Relaxed structures: HfSn2SiO8

The Si and Sn atoms of HfSn2SiO8 were arranged in different patterns on the sites that they share. All patterns used one cell of 24 atoms with 6 of these sites, and the atoms and the lattice relaxed.

HfSn2SiO8 (Pmm2), unstable to distortion according to a learned potential, relaxed in PBEsol (VASP):
{"group": "Pmm2", "cell": {"a": 6.544, "b": 6.635, "c": 6.179}, "sites": [["Hf", "1a", 0, 0, 0.0067], ["Hf", "1d", 0.5, 0.5, 0.4972], ["O", "2e", 0.1943, 0, 0.7465], ["O", "2e", 0.2179, 0, 0.2471], ["O", "2f", 0.3168, 0.5, 0.2228], ["O", "2f", 0.3214, 0.5, 0.7833], ["O", "2g", 0, 0.3009, 0.0003], ["O", "2g", 0, 0.3082, 0.4995], ["O", "2h", 0.5, 0.1867, 0.4702], ["O", "2h", 0.5, 0.1943, 0.0253], ["Si", "1c", 0.5, 0, 0.2504], ["Si", "1d", 0.5, 0.5, 0.0091], ["Sn", "1a", 0, 0, 0.492], ["Sn", "1b", 0, 0.5, 0.2433], ["Sn", "1b", 0, 0.5, 0.7573], ["Sn", "1c", 0.5, 0, 0.7542]]}

HfSn2SiO8 (Pmm2), unstable to distortion according to a learned potential, relaxed in r2SCAN (VASP):
{"group": "Pmm2", "cell": {"a": 6.535, "b": 6.629, "c": 6.17}, "sites": [["Hf", "1a", 0, 0, 0.0058], ["Hf", "1d", 0.5, 0.5, 0.4967], ["O", "2e", 0.1949, 0, 0.7458], ["O", "2e", 0.218, 0, 0.2483], ["O", "2f", 0.3165, 0.5, 0.2217], ["O", "2f", 0.3209, 0.5, 0.7839], ["O", "2g", 0, 0.3011, 0.0004], ["O", "2g", 0, 0.3081, 0.4995], ["O", "2h", 0.5, 0.1863, 0.4706], ["O", "2h", 0.5, 0.194, 0.0252], ["Si", "1c", 0.5, 0, 0.2504], ["Si", "1d", 0.5, 0.5, 0.0091], ["Sn", "1a", 0, 0, 0.4921], ["Sn", "1b", 0, 0.5, 0.2434], ["Sn", "1b", 0, 0.5, 0.7572], ["Sn", "1c", 0.5, 0, 0.7545]]}
